Relaxed structures: CaF2

A uniaxial stress strained CaF2 along [110]. Positive strain is tensile. The atoms and the rest of the lattice relaxed, so that the only stress is the imposed one.

CaF2 (Fm-3m), -1.5% uniaxial strain along [110], relaxed in r2SCAN (VASP):
{"group": "Immm", "cell": {"a": 3.797, "b": 3.881, "c": 5.466}, "sites": [["Ca", "2a", 0, 0, 0], ["F", "4j", 0, 0.5, 0.2482]]}

CaF2 (Fm-3m), -0.75% uniaxial strain along [110], relaxed in r2SCAN (VASP):
{"group": "Immm", "cell": {"a": 3.826, "b": 3.868, "c": 5.458}, "sites": [["Ca", "2a", 0, 0, 0], ["F", "4j", 0, 0.5, 0.2491]]}

CaF2 (Fm-3m), +0.75% uniaxial strain along [110], relaxed in r2SCAN (VASP):
{"group": "Immm", "cell": {"a": 3.842, "b": 3.884, "c": 5.445}, "sites": [["Ca", "2a", 0, 0, 0], ["F", "4j", 0, 0.5, 0.2492]]}

CaF2 (Fm-3m), +1.5% uniaxial strain along [110], relaxed in r2SCAN (VASP):
{"group": "Immm", "cell": {"a": 3.829, "b": 3.912, "c": 5.439}, "sites": [["Ca", "2a", 0, 0, 0], ["F", "4j", 0, 0.5, 0.2484]]}

CaF2 (Fm-3m), +1.5% uniaxial strain along [110], other dimensions held, relaxed in r2SCAN (VASP):
{"group": "Immm", "cell": {"a": 3.855, "b": 3.912, "c": 5.451}, "sites": [["Ca", "2a", 0, 0, 0], ["F", "4j", 0, 0.5, 0.249]]}
